Relaxed structures: Y3PtGa3

In Y3PtGa3, one Ga atom in 12 (next to 1 Ga and 3 Pt) was replaced by Zn or Ge. All runs used one cell of 28 atoms, in which the atoms and the lattice relaxed.

Y3PtGa3 (P-1), relaxed in r2SCAN:
{"group": "P-1", "cell": {"a": 4.322, "b": 5.753, "c": 13.598, "alpha": 84.4, "beta": 80.86, "gamma": 67.95}, "sites": [["Ga", "2i", 0.3607, 0.7402, 0.5373], ["Ga", "2i", 0.3917, 0.1413, 0.0757], ["Ga", "2i", 0.4707, 0.8281, 0.2296], ["Pt", "2i", 0.2521, 0.1099, 0.387], ["Y", "2i", 0.0339, 0.3153, 0.6178], ["Y", "2i", 0.1048, 0.7144, 0.0761], ["Y", "2i", 0.2395, 0.7551, 0.7661]]}

Y3PtGa3 (P-1), relaxed in PBEsol:
{"group": "P-1", "cell": {"a": 4.273, "b": 5.711, "c": 13.455, "alpha": 88.88, "beta": 80.87, "gamma": 68.04}, "sites": [["Ga", "2i", 0.1008, 0.2612, 0.5363], ["Ga", "2i", 0.2973, 0.1752, 0.2293], ["Ga", "2i", 0.4671, 0.1415, 0.9242], ["Pt", "2i", 0.3599, 0.8942, 0.3869], ["Y", "2i", 0.0049, 0.7555, 0.234], ["Y", "2i", 0.1825, 0.7105, 0.9244], ["Y", "2i", 0.3506, 0.6802, 0.6189]]}

Zn substituting for Ga (next to 1 Ga and 3 Pt) in Y3PtGa3 (P-1), 1 in 12, relaxed in r2SCAN:
28
Lattice="-5.3412 2.1569 -0.0047 5.3395 6.4664 0.0052 -0.5628 -2.1566 -13.4152" pbc="T T T"
Ga 0.229 -0.004 -12.396
Y -2.051 2.155 -12.389
Ga 0.227 4.314 -12.402
Y 3.29 4.311 -12.393
Y -4.469 -0.003 -10.264
Ga -1.361 -0.005 -10.339
Y 0.873 2.159 -10.287
Ga -1.362 4.318 -10.348
Y -2.045 2.162 -8.29
Y 3.31 4.305 -8.274
Pt 0.222 0.017 -8.216
Pt 0.229 4.291 -8.224
Ga 1.113 2.154 -7.204
Zn 1.098 6.467 -7.208
Ga -1.643 -0.001 -6.206
Ga -1.641 4.313 -6.21
Pt -0.787 2.159 -5.191
Pt -0.813 6.466 -5.177
Y -3.867 2.152 -5.137
Y 1.464 4.314 -5.136
Ga 0.798 2.154 -3.079
Y -1.438 4.305 -3.14
Ga 0.794 6.467 -3.082
Y 3.9 6.474 -3.138
Y -3.858 2.157 -1.02
Ga -0.798 2.156 -1.017
Y 1.483 4.311 -1.015
Ga -0.801 6.469 -1.02

Zn substituting for Ga (next to 1 Ga and 3 Pt) in Y3PtGa3 (P-1), 1 in 12, relaxed in PBEsol:
28
Lattice="-5.2994 2.1332 -0.0088 5.2979 6.3958 0.0097 -0.5692 -2.1336 -13.2731" pbc="T T T"
Ga 0.219 -0.005 -12.262
Y -2.067 2.13 -12.264
Ga 0.215 4.266 -12.267
Y 3.233 4.264 -12.265
Y -4.442 -0.003 -10.155
Ga -1.376 -0.007 -10.234
Y 0.857 2.134 -10.173
Ga -1.377 4.27 -10.24
Y -2.057 2.136 -8.216
Y 3.258 4.258 -8.195
Pt 0.198 0.012 -8.134
Pt 0.202 4.247 -8.14
Ga 1.102 2.131 -7.115
Zn 1.1 6.395 -7.117
Ga -1.645 -0.001 -6.152
Ga -1.639 4.264 -6.155
Y -3.819 2.127 -5.074
Pt -0.766 2.135 -5.139
Y 1.475 4.268 -5.067
Pt -0.789 6.396 -5.125
Y -1.43 4.259 -3.108
Y 3.868 6.402 -3.101
Ga 0.804 2.131 -3.044
Ga 0.801 6.396 -3.045
Y -3.81 2.134 -1.008
Ga -0.794 2.133 -1.008
Y 1.49 4.263 -0.996
Ga -0.798 6.398 -1.011

Zn substituting for Ga (next to 1 Ga and 3 Pt) in Y3PtGa3 (P-1), 1 in 12, relaxed in HSE06:
28
Lattice="-5.353 2.1684 -0.0074 5.3501 6.4981 0.0083 -0.5708 -2.1678 -13.4144" pbc="T T T"
Ga 0.219 -0.006 -12.395
Y -2.061 2.165 -12.383
Ga 0.216 4.335 -12.401
Y 3.292 4.332 -12.386
Y -4.485 -0.004 -10.261
Ga -1.36 -0.008 -10.322
Y 0.868 2.169 -10.285
Ga -1.363 4.341 -10.334
Y -2.058 2.175 -8.286
Y 3.302 4.323 -8.266
Pt 0.217 0.026 -8.209
Pt 0.216 4.302 -8.212
Ga 1.103 2.163 -7.201
Zn 1.072 6.5 -7.203
Ga -1.613 -0.003 -6.21
Ga -1.636 4.335 -6.209
Pt -0.789 2.172 -5.2
Pt -0.823 6.498 -5.181
Y -3.866 2.169 -5.138
Y 1.468 4.328 -5.137
Ga 0.789 2.164 -3.091
Y -1.443 4.329 -3.146
Ga 0.785 6.501 -3.099
Y 3.906 6.507 -3.145
Y -3.87 2.168 -1.027
Ga -0.8 2.166 -1.02
Y 1.484 4.333 -1.02
Ga -0.802 6.502 -1.023

Zn substituting for Ga (next to 1 Ga and 3 Pt) in Y3PtGa3 (P-1), 1 in 12, relaxed in HSE12:
28
Lattice="-5.353 2.1704 -0.0075 5.3492 6.5019 0.009 -0.5713 -2.1701 -13.3981" pbc="T T T"
Ga 0.215 -0.007 -12.38
Y -2.058 2.167 -12.366
Ga 0.213 4.337 -12.386
Y 3.296 4.334 -12.368
Ga -1.355 -0.009 -10.304
Y 0.866 2.17 -10.273
Ga -1.359 4.343 -10.317
Y -4.487 -0.005 -10.246
Y -2.056 2.176 -8.273
Y 3.299 4.324 -8.252
Pt 0.217 0.027 -8.193
Pt 0.213 4.301 -8.192
Ga 1.106 2.164 -7.195
Zn 1.064 6.505 -7.192
Ga -1.606 -0.005 -6.204
Ga -1.639 4.339 -6.199
Pt -0.79 2.174 -5.201
Pt -0.827 6.502 -5.177
Y -3.865 2.174 -5.133
Y 1.463 4.328 -5.134
Ga 0.784 2.165 -3.092
Y -1.441 4.332 -3.144
Ga 0.78 6.506 -3.1
Y 3.907 6.512 -3.144
Y -3.874 2.169 -1.027
Ga -0.798 2.167 -1.019
Y 1.48 4.336 -1.02
Ga -0.8 6.507 -1.023

Ge substituting for Ga (next to 1 Ga and 3 Pt) in Y3PtGa3 (P-1), 1 in 12, relaxed in r2SCAN:
28
Lattice="-5.3261 2.1616 0.0087 5.3296 6.4936 -0.0077 -0.5296 -2.1655 -13.3872" pbc="T T T"
Ga 0.268 -0.002 -12.371
Y -2.008 2.162 -12.364
Ga 0.273 4.326 -12.369
Y 3.32 4.328 -12.373
Ga -1.311 -0.004 -10.313
Ga -1.314 4.331 -10.305
Y -4.419 -0.003 -10.246
Y 0.909 2.162 -10.25
Y -1.983 2.153 -8.281
Y 3.324 4.342 -8.28
Pt 0.269 -0.003 -8.201
Pt 0.263 4.324 -8.199
Ga 1.093 2.16 -7.185
Ge 1.152 6.49 -7.207
Ga -1.623 0.006 -6.194
Ga -1.65 4.323 -6.201
Pt -0.807 2.165 -5.188
Pt -0.811 6.492 -5.191
Y -3.859 2.136 -5.114
Y 1.476 4.349 -5.12
Ga 0.789 2.164 -3.084
Y -1.437 4.33 -3.133
Ga 0.782 6.489 -3.07
Y 3.896 6.491 -3.123
Y -3.847 2.165 -1.012
Ga -0.795 2.167 -1.011
Y 1.478 4.325 -1.018
Ga -0.791 6.491 -1.005

Ge substituting for Ga (next to 1 Ga and 3 Pt) in Y3PtGa3 (P-1), 1 in 12, relaxed in PBEsol:
28
Lattice="-5.2906 2.1371 0.0014 5.2945 6.4208 0.0001 -0.5444 -2.1421 -13.2481" pbc="T T T"
Ga 0.25 -0.003 -12.238
Y -2.032 2.136 -12.244
Ga 0.254 4.276 -12.236
Y 3.261 4.278 -12.247
Ga -1.335 -0.004 -10.209
Ga -1.338 4.281 -10.201
Y -4.41 -0.005 -10.145
Y 0.883 2.137 -10.137
Y -2.01 2.127 -8.21
Y 3.261 4.293 -8.204
Pt 0.232 -0.007 -8.114
Pt 0.229 4.278 -8.113
Ga 1.078 2.135 -7.096
Ge 1.131 6.416 -7.118
Ga -1.654 4.274 -6.151
Ga -1.628 0.005 -6.14
Y -3.812 2.113 -5.051
Pt -0.785 2.142 -5.128
Y 1.486 4.298 -5.051
Pt -0.777 6.417 -5.145
Y -1.425 4.284 -3.105
Y 3.872 6.416 -3.087
Ga 0.799 2.14 -3.047
Ga 0.794 6.415 -3.035
Y -3.802 2.14 -1
Ga -0.79 2.143 -1.004
Y 1.488 4.277 -0.998
Ga -0.787 6.417 -0.999

Ge substituting for Ga (next to 1 Ga and 3 Pt) in Y3PtGa3 (P-1), 1 in 12, relaxed in HSE06:
28
Lattice="-5.3358 2.17 0.0051 5.34 6.5203 -0.0052 -0.539 -2.1727 -13.3783" pbc="T T T"
Ga 0.258 0 -12.36
Y -2.019 2.171 -12.353
Ga 0.264 4.345 -12.358
Y 3.32 4.347 -12.36
Ga -1.319 -0.001 -10.291
Ga -1.318 4.349 -10.283
Y -4.438 0 -10.235
Y 0.903 2.171 -10.239
Y -1.999 2.162 -8.27
Y 3.319 4.361 -8.27
Pt 0.26 -0.006 -8.183
Pt 0.258 4.349 -8.18
Ga 1.078 2.17 -7.184
Ge 1.127 6.518 -7.199
Ga -1.626 0.004 -6.185
Ga -1.641 4.343 -6.195
Pt -0.805 2.172 -5.207
Pt -0.8 6.52 -5.211
Y -3.862 2.143 -5.118
Y 1.485 4.37 -5.121
Ga 0.784 2.172 -3.102
Y -1.438 4.346 -3.132
Ga 0.775 6.514 -3.085
Y 3.904 6.516 -3.117
Y -3.856 2.174 -1.018
Ga -0.793 2.176 -1.013
Y 1.479 4.343 -1.021
Ga -0.79 6.516 -1.007

Ge substituting for Ga (next to 1 Ga and 3 Pt) in Y3PtGa3 (P-1), 1 in 12, relaxed in HSE12:
28
Lattice="-5.3327 2.1718 0.0039 5.3365 6.5247 -0.0052 -0.5409 -2.1723 -13.3605" pbc="T T T"
Ga 0.253 0.002 -12.342
Y -2.016 2.174 -12.336
Ga 0.259 4.351 -12.341
Y 3.318 4.351 -12.342
Ga -1.319 0.001 -10.274
Ga -1.318 4.353 -10.266
Y -4.44 0.005 -10.221
Y 0.899 2.175 -10.226
Y -1.996 2.164 -8.255
Y 3.318 4.366 -8.256
Pt 0.259 -0.004 -8.167
Pt 0.258 4.355 -8.163
Ga 1.08 2.173 -7.18
Ge 1.125 6.525 -7.192
Ga -1.63 0.003 -6.171
Ga -1.641 4.349 -6.183
Pt -0.803 2.173 -5.217
Pt -0.801 6.525 -5.215
Y -3.863 2.145 -5.115
Y 1.481 4.376 -5.118
Ga 0.779 2.174 -3.105
Y -1.436 4.347 -3.124
Ga 0.769 6.519 -3.087
Y 3.903 6.52 -3.109
Y -3.857 2.177 -1.02
Ga -0.789 2.177 -1.013
Y 1.474 4.347 -1.022
Ga -0.787 6.52 -1.006
